NaLaRu2O6 (Imm2)

The starting structure is that of SrRuO3 (Imma), with Sr replaced by equal parts of Na and La in one ordered arrangement.

r2SCAN: meta-GGA DFT (VASP), gave the structure
PBEsol: plane-wave DFT (VASP), relaxed for itself
MACE-MPA-0: machine-learned potential, relaxed for itself

Computing times, on virtual CPUs of a shared Intel Xeon server
Method | k-points | One run
r2SCAN (VASP) | 8×8×8 | 3.9 min on 16 CPUs
PBEsol (VASP) | 8×8×8 | 2.9 min on 6 CPUs
TPSS (VASP) | 8×8×8 | 7.2 min on 8 CPUs
MACE-MPA-0 | n/a | under 1 s on 1 CPU
One run is the wall time to compute the 10-atom cell from scratch, at fixed geometry with those k-points, plus any analysis of its bands, orbitals and charges, which differs between methods.

r2SCAN tends to overstate a metal's moments. r2SCAN often misses the gap of magnetic compounds like this one. Bulk NaLaRu2O6 was computed with parallel spins. At its relaxed geometry under PBEsol, one antiparallel start ends about 15 meV per magnetic atom higher, and no other order was tried. That test may not hold for r2SCAN, which finds much larger moments.

The crystal is orthorhombic (Imm2). Its primitive cell in POSCAR format:
NaLaRu2O6
1.0
-2.7417 3.8537 2.77
2.7417 -3.8537 2.77
2.7417 3.8537 -2.77
O Na Ru La
6 1 2 1
Direct
0.05 0.0003 0.5467
0.5848 0.5848 0
0.4536 0.5033 0.4533
0.05 0.5033 0.0497
0.9105 0.4105 0.5
0.4536 0.0003 0.9503
0.4881 0.9881 0.5
0.2488 0.4999 0.7489
0.751 0.4999 0.2511
0.0096 0.0096 0

Method | Formation energy (eV/atom) | Spin moment per atom (μB) | Volume per atom (Å³) | Bulk modulus (GPa)
r2SCAN | −1.980 | 0.40 | 11.71 | n/a
PBEsol | n/a | 0.24 | n/a | n/a
MACE-MPA-0 | −1.839 | n/a | 12.04 | 166

It has no band gap in r2SCAN, and the states at the Fermi level are mainly Ru d and O p.

A sample of this composition has been made, with a cell that fits Pnma (Nguyen et al., 2021).

At 0 K, MACE-MPA-0 finds it unstable, with imaginary vibration in a supercell of 80 atoms (down to 84i cm⁻¹).